Relaxed structures: PbTe

The crystal structure of PbTe was changed from rocksalt to Pm-3m, Pnma or wurtzite. The composition was held, and the atoms and the lattice relaxed within each structure's symmetry.

PbTe (Fm-3m), relaxed in WC (GPAW):
{"group": "Fm-3m", "cell": {"a": 6.432}, "sites": [["Pb", "4b", 0, 0, 0.5], ["Te", "4a", 0, 0, 0]]}

PbTe (Pm-3m), unstable to distortion according to a learned potential, relaxed in PBEsol (VASP):
{"group": "Pm-3m", "cell": {"a": 3.913}, "sites": [["Pb", "1a", 0, 0, 0], ["Te", "1b", 0.5, 0.5, 0.5]]}

PbTe (Pm-3m), unstable to distortion according to a learned potential, relaxed in WC (GPAW):
{"group": "Pm-3m", "cell": {"a": 3.909}, "sites": [["Pb", "1a", 0, 0, 0], ["Te", "1b", 0.5, 0.5, 0.5]]}

PbTe (Cmcm), relaxed in WC (GPAW):
{"group": "Cmcm", "cell": {"a": 4.487, "b": 7.713, "c": 7.804}, "sites": [["Pb", "4a", 0, 0, 0], ["Te", "4c", 0, 0.3342, 0.75]]}

PbTe (P63/mmc), unstable to distortion according to a learned potential, relaxed in WC (GPAW):
{"group": "P6_3/mmc", "cell": {"a": 5.424, "c": 6.481}, "sites": [["Pb", "2d", "1/3", "2/3", 0.75], ["Te", "2c", "1/3", "2/3", 0.25]]}
